Relaxed structures: Sc2S2Se

In Sc2S2Se, every Sc atom was replaced by P, As or Sb. Each began in the structure of Sc2S2Se, and the atoms and the lattice relaxed within its symmetry.

Sc2S2Se (R-3m), relaxed in r2SCAN+D3(BJ) (VASP):
{"group": "R-3m", "cell": {"a": 3.777, "c": 27.053}, "sites": [["S", "6c", 0, 0, 0.223], ["Sc", "6c", 0, 0, 0.4001], ["Se", "3a", 0, 0, 0]]}

Sc2S2Se (R-3m), relaxed in HSE06+D3(BJ) (VASP):
{"group": "R-3m", "cell": {"a": 3.734, "c": 26.408}, "sites": [["S", "6c", 0, 0, 0.2209], ["Sc", "6c", 0, 0, 0.4011], ["Se", "3a", 0, 0, 0]]}

Sc2S2Se (R-3m), relaxed in LDA (SIESTA):
{"group": "R-3m", "cell": {"a": 3.698, "c": 26.311}, "sites": [["S", "6c", 0, 0, 0.2207], ["Sc", "6c", 0, 0, 0.4007], ["Se", "3a", 0, 0, 0]]}

P2S2Se (R-3m), unstable to distortion according to a learned potential, relaxed in rev-vdW-DF2 (VASP):
{"group": "R-3m", "cell": {"a": 3.523, "c": 26.653}, "sites": [["P", "6c", 0, 0, 0.3979], ["S", "6c", 0, 0, 0.2199], ["Se", "3a", 0, 0, 0]]}

P2S2Se (R-3m), unstable to distortion according to a learned potential, relaxed in HSE06+D3(BJ) (VASP):
{"group": "R-3m", "cell": {"a": 3.43, "c": 26.098}, "sites": [["P", "6c", 0, 0, 0.3976], ["S", "6c", 0, 0, 0.2206], ["Se", "3a", 0, 0, 0]]}

P2S2Se (R-3m), unstable to distortion according to a learned potential, relaxed in LDA (SIESTA):
{"group": "R-3m", "cell": {"a": 3.493, "c": 25.66}, "sites": [["P", "6c", 0, 0, 0.3997], ["S", "6c", 0, 0, 0.2164], ["Se", "3a", 0, 0, 0]]}

As2S2Se (R-3m), unstable to distortion according to a learned potential, relaxed in r2SCAN+D3(BJ) (VASP):
{"group": "R-3m", "cell": {"a": 3.656, "c": 27.33}, "sites": [["As", "6c", 0, 0, 0.3989], ["S", "6c", 0, 0, 0.2191], ["Se", "3a", 0, 0, 0]]}

As2S2Se (R-3m), unstable to distortion according to a learned potential, relaxed in HSE06+D3(BJ) (VASP):
{"group": "R-3m", "cell": {"a": 3.603, "c": 26.62}, "sites": [["As", "6c", 0, 0, 0.3998], ["S", "6c", 0, 0, 0.2173], ["Se", "3a", 0, 0, 0]]}

As2S2Se (R-3m), unstable to distortion according to a learned potential, relaxed in LDA (SIESTA):
{"group": "R-3m", "cell": {"a": 3.669, "c": 25.807}, "sites": [["As", "6c", 0, 0, 0.4029], ["S", "6c", 0, 0, 0.2113], ["Se", "3a", 0, 0, 0]]}

Sb2S2Se (R-3m), relaxed in r2SCAN+D3(BJ) (VASP):
{"group": "R-3m", "cell": {"a": 3.931, "c": 28.164}, "sites": [["S", "6c", 0, 0, 0.2155], ["Sb", "6c", 0, 0, 0.4014], ["Se", "3a", 0, 0, 0]]}

Sb2S2Se (R-3m), relaxed in rev-vdW-DF2 (VASP):
{"group": "R-3m", "cell": {"a": 3.961, "c": 27.867}, "sites": [["S", "6c", 0, 0, 0.213], ["Sb", "6c", 0, 0, 0.4026], ["Se", "3a", 0, 0, 0]]}

Sb2S2Se (R-3m), relaxed in HSE06+D3(BJ) (VASP):
{"group": "R-3m", "cell": {"a": 3.875, "c": 27.382}, "sites": [["S", "6c", 0, 0, 0.2133], ["Sb", "6c", 0, 0, 0.4025], ["Se", "3a", 0, 0, 0]]}

Sb2S2Se (R-3m), relaxed in LDA (SIESTA):
{"group": "R-3m", "cell": {"a": 3.931, "c": 26.597}, "sites": [["S", "6c", 0, 0, 0.2073], ["Sb", "6c", 0, 0, 0.4052], ["Se", "3a", 0, 0, 0]]}

As2S2Se (R-3m), held on the lattice of Sc2S2Se, relaxed in r2SCAN+D3(BJ) (VASP):
{"group": "R-3m", "cell": {"a": 3.777, "c": 27.052}, "sites": [["As", "6c", 0, 0, 0.3986], ["S", "6c", 0, 0, 0.2205], ["Se", "3a", 0, 0, 0]]}

As2S2Se (R-3m), held on the lattice of Sc2S2Se, relaxed in rev-vdW-DF2 (VASP):
{"group": "R-3m", "cell": {"a": 3.771, "c": 27.056}, "sites": [["As", "6c", 0, 0, 0.3996], ["S", "6c", 0, 0, 0.2181], ["Se", "3a", 0, 0, 0]]}

As2S2Se (R-3m), held on the lattice of Sc2S2Se, relaxed in HSE06+D3(BJ) (VASP):
{"group": "R-3m", "cell": {"a": 3.734, "c": 26.404}, "sites": [["As", "6c", 0, 0, 0.3993], ["S", "6c", 0, 0, 0.2192], ["Se", "3a", 0, 0, 0]]}

As2S2Se (R-3m), held on the lattice of Sc2S2Se, relaxed in LDA (SIESTA):
{"group": "R-3m", "cell": {"a": 3.699, "c": 26.312}, "sites": [["As", "6c", 0, 0, 0.4018], ["S", "6c", 0, 0, 0.2135], ["Se", "3a", 0, 0, 0]]}
